Crystal record: SrVSiO5 (C2/c)

The starting structure is that of CaTiSiO5 (C2/c), with Ti replaced by V, and Ca replaced by Sr.

Method
VASP relaxed the atoms and the lattice in PBE+U, with PBE PAW potentials (O, Si, V_pv, Sr_sv), a 520 eV cutoff, Gaussian smearing of 0.05 eV, U = 3.25 eV on V d and 5×5×4 k-points along the computed cell's own vectors. r2SCAN was run once at that geometry, with no U, from the same starting spins. The spins are collinear and spin–orbit coupling is left out, so no moment has an orbital part. An atom's moment is the part within a sphere round it, so the atoms' moments needn't add up to the cell's. In a test, such moments on V to Ni lay typically 0.2 to 0.4 μB from measured ordered moments. In a test, a search of spin orders like the one below ended with antiparallel spins for three in four known antiferromagnets, and with parallel ones for seven in eight ferromagnets.

Computing times, on virtual CPUs of a shared server
Method | k-points | Work | Runs | Total CPU time
PBE+U (VASP) | 5×5×4 | 1 cell of 16 atoms, relaxed | 3 | 44 min
r2SCAN (VASP) | 5×5×4 | 1 cell of 16 atoms, fixed geometry | 1 | 34 min
A total includes any relaxation, mostly from another method's geometry, and further runs for band edges, spin states, other properties or references, whose cells and meshes can differ.

The PBE+U formation energy is against the pure elements, each relaxed by the same method but with no U on V. It includes the fitted corrections of Wang et al. (2021) that the Materials Project uses: −0.687 eV for each O and −1.700 eV for each V. In a test on known compounds, such values lay typically 0.05 eV per atom from measured enthalpies, and over 0.18 in one case of ten. It doesn't show whether the crystal is stable against other compounds.

Structure
The crystal is monoclinic (C2/c). Its 16-atom cell in fractional coordinates:
a, b, c = 5.627, 5.627, 7.112 Å; α, β, γ = 103.89°, 103.89°, 106.19°
O 0.556 0.444 0.75
O 0.444 0.556 0.25
O 0.2623 0.1153 0.9032
O 0.8847 0.7377 0.5968
O 0.7377 0.8847 0.0968
O 0.1153 0.2623 0.4032
O 0.6146 0.1973 0.3879
O 0.8027 0.3854 0.1121
O 0.3854 0.8027 0.6121
O 0.1973 0.6146 0.8879
Si 0.1866 0.8134 0.75
Si 0.8134 0.1866 0.25
V 0.5 0.5 0.5
V 0.5 0.5 0
Sr 0.1672 0.8328 0.25
Sr 0.8328 0.1672 0.75

Spin moments in μB, in the same order of atoms:
PBE+U: −0.07 −0.07 0.00 0.00 0.00 0.00 0.00 0.00 0.00 0.00 0.00 0.00 1.03 1.03 0.00 0.00
r2SCAN: −0.09 −0.09 0.00 0.00 0.00 0.00 0.00 0.00 0.00 0.00 0.00 0.00 1.02 1.02 0.00 0.00

Results
Net spin moment of the 16-atom cell: PBE+U gives 2.00 μB, r2SCAN gives 2.00 μB
Formation energy: PBE+U gives −3.090 eV/atom
Volume: PBE+U gives 12.39 Å³ per atom

In PBE+U the state given has parallel spins, and a gap at the computed k-points. Its spins started with sizes of 3 μB on V. The crystal was first relaxed from a start with parallel spins, and one other pattern of signs was then tried at that geometry. The first state is the one given. The other had antiparallel spins that cancel, and lay 3 meV per atom of V above it. So small a difference leaves the true order open. The relaxation kept the symmetry of the atoms and their starting spins. Any distortions of under 0.02 Å were then averaged out.